Crystal record: WCo2Si (Fm-3m)

This crystal was derived from CrCo2Si (Fm-3m) by replacing Cr by W.

Method
Structure relaxed by PBEsol in the program GPAW. Also run on that structure: r2SCAN (VASP). Relaxed separately: the machine-learned potential SevenNet-l3i5.

Computing times, on virtual CPUs of a shared Intel Xeon server
Method | k-points | One run
PBEsol (GPAW) | 13×13×13 | 2.2 min on 2 CPUs
r2SCAN (VASP) | 13×13×13 | not given
SevenNet-l3i5 | n/a | under 1 s on 1 CPU
One run is the wall time to compute the 4-atom cell from scratch, at fixed geometry with those k-points, plus any analysis of its bands, orbitals and charges, which differs between methods.

A machine-learned potential finds that this structure, once disturbed, distorts and gains at least 155 meV per atom. The Fermi velocity is from interpolated bands, which at times puts it 10 to 20% too low. The density of states is a broadened average over interpolated bands, and can be 20% or more from the value at the Fermi level itself. Bulk WCo2Si was computed with parallel spins. At its relaxed geometry under PBEsol, the lower of two antiparallel starts ends within 15 meV per magnetic atom, so the true order is left open.

Properties
Property | Method and value
Formation energy (eV/atom) | PBEsol gives −0.088, SevenNet-l3i5 gives −0.167
Spin moment per atom (μB) | PBEsol gives 0.22, r2SCAN gives 0.98
Volume per atom (Å³) | PBEsol gives 11.87, SevenNet-l3i5 gives 12.19
Density of states at E_F (states/eV per atom) | PBEsol gives 1.41, r2SCAN gives 0.37
Mean Fermi velocity (10⁵ m/s) | PBEsol gives 2.0, r2SCAN gives 3.7

It has no band gap in PBEsol, and the states at the Fermi level are mainly Co d.

Stability
At 0 K, SevenNet-l3i5 finds it unstable, with imaginary vibration at the zone centre (down to 49i cm⁻¹).

Structure
The crystal is cubic (Fm-3m). Its primitive cell in JSON:
{"lattice_angstrom": [[-2.032, -2.8737, 2.032], [2.032, -2.8737, 2.032], [0.0, 0.0, 4.0641]], "species": ["Si", "W", "Co", "Co"], "fractional": [[0.5, 0.5, 0.5], [0.0, 0.0, 0.0], [0.25, 0.25, 0.25], [0.75, 0.75, 0.75]]}